Cubic Mg2CuCd from first principles

This crystal was modelled from Mg2AuCd (Fm-3m; itself made from Mg2AgCd by substitution) by replacing Au by Cu.

Structure relaxed by PBEsol in the program GPAW. Relaxed separately: the machine-learned potential SevenNet-0, SCAN (VASP) and LDA (VASP).

Computing times, on virtual CPUs of a shared server
Method | k-points | One run
PBEsol (GPAW) | 11×11×11 | 60 s on 2 CPUs
LDA (VASP) | 11×11×11 | not given
SCAN (VASP) | 11×11×11 | not given
SevenNet-0 | n/a | under 1 s on 1 CPU
One run is the wall time to compute the 4-atom cell from scratch, at fixed geometry with those k-points, plus any analysis of its bands, orbitals and charges, which differs between methods.

The density of states is a broadened average over interpolated bands, and can be 20% or more from the value at the Fermi level itself. The Fermi velocity is from interpolated bands, which at times puts it 10 to 20% too low.

The crystal is cubic (Fm-3m). Its primitive cell in POSCAR format:
Mg2CuCd
1.0
0 3.276 3.276
3.276 0 3.276
3.276 3.276 0
Mg Cd Cu
2 1 1
Direct
0.75 0.75 0.75
0.25 0.25 0.25
0 0 0
0.5 0.5 0.5

Property | PBEsol | SevenNet-0 | SCAN | LDA
Formation energy (eV/atom) | −0.060 | −0.052 | −0.127 | −0.067
Volume per atom (Å³) | 17.58 | 18.30 | 17.42 | 16.92
Bulk modulus (GPa) | 64 | 62 | n/a | 71
Density of states at E_F (states/eV per atom) | 0.28 | n/a | 0.26 | 0.28
Shear modulus (GPa) | 24 | 10 | n/a | 26
Highest phonon at Γ (cm⁻¹) | 242 | 208 | n/a | 249
Mean Fermi velocity (10⁵ m/s) | 12.1 | n/a | 12.8 | 12.3

It has no band gap in PBEsol.

At 0 K, PBEsol finds no imaginary vibration at the zone centre, though SevenNet-0 finds a vibration that is very soft or unstable.